Magnetic moments of K6Na3MnBi4 (P63/mmc)

The starting structure is that of K6Na3GaSb4 (P63/mmc), with Ga replaced by Mn, and Sb replaced by Bi.

VASP relaxed the atoms and the lattice in PBE, with PBE PAW potentials (Na_pv, K_sv, Mn_pv, Bi), a 520 eV cutoff, Gaussian smearing of 0.1 eV and 3×3×3 k-points along the computed cell's own vectors. The spins are collinear and spin–orbit coupling is left out, so no moment has an orbital part. An atom's moment is the part within a sphere round it, so the atoms' moments needn't add up to the cell's. In a test, such moments on V to Ni lay typically 0.2 to 0.4 μB from measured ordered moments. In a test, a search of spin orders like the one below ended with antiparallel spins for three in four known antiferromagnets, and with parallel ones for seven in eight ferromagnets.

Computing times, on virtual CPUs of a shared server
Method | k-points | Work | Runs | Total CPU time
PBE (VASP) | 3×3×3 | 1 cell of 28 atoms, relaxed | 6 | 4.5 h
A total includes any relaxation, mostly from another method's geometry, and further runs for band edges, spin states, other properties or references, whose cells and meshes can differ.

The PBE formation energy is against the pure elements, each relaxed by the same method, and has no fitted corrections. In a test on known compounds, such values lay typically 0.05 eV per atom from measured enthalpies, and over 0.18 in one case of ten. It doesn't show whether the crystal is stable against other compounds.

The crystal is hexagonal (P63/mmc). Its 28-atom cell in fractional coordinates:
a, b, c = 10.477, 10.477, 10.853 Å; α, β, γ = 90°, 90°, 120°
Na 0.1164 0.8836 0.25
Na 0.7672 0.8836 0.25
Na 0.8836 0.7672 0.75
Na 0.8836 0.1164 0.75
Na 0.1164 0.2328 0.25
Na 0.2328 0.1164 0.75
K 0.2085 0.7915 0.9591
K 0.5831 0.7915 0.5409
K 0.4169 0.2085 0.0409
K 0.7915 0.2085 0.4591
K 0.4169 0.2085 0.4591
K 0.7915 0.5831 0.4591
K 0.5831 0.7915 0.9591
K 0.7915 0.5831 0.0409
K 0.2085 0.4169 0.5409
K 0.7915 0.2085 0.0409
K 0.2085 0.7915 0.5409
K 0.2085 0.4169 0.9591
Mn 0.6667 0.3333 0.75
Mn 0.3333 0.6667 0.25
Bi 0.9642 0.4821 0.75
Bi 0.4821 0.9642 0.25
Bi 0.4821 0.5179 0.25
Bi 0.5179 0.4821 0.75
Bi 0.5179 0.0358 0.75
Bi 0.0358 0.5179 0.25
Bi 0 0 0.5
Bi 0 0 0

Spin moments in μB, in the same order of atoms:
PBE: 0.00 0.00 0.00 0.00 0.00 0.00 0.00 0.00 0.00 0.00 0.00 0.00 0.00 0.00 0.00 0.00 0.00 0.00 3.79 −3.79 −0.10 0.10 0.10 −0.10 −0.10 0.10 0.00 0.00

Property | Method and value
Net spin moment of the 28-atom cell | PBE gives 0.00 μB
Formation energy | PBE gives −0.301 eV/atom
Volume | PBE gives 36.84 Å³ per atom

In PBE the state given has antiparallel spins that cancel, and no gap or one of under 0.1 eV. Its spins started with sizes of 4 μB on Mn. The crystal was first relaxed from a start with parallel spins, and one other pattern of signs was then tried at that geometry. That lay 4 meV per atom of Mn below the first state, so it was relaxed in its turn and is the one given. The first had parallel spins, with a net moment of 7.94 μB for this cell. So small a difference leaves the true order open. The relaxation kept the symmetry of the atoms and their starting spins. Any distortions of under 0.02 Å were then averaged out.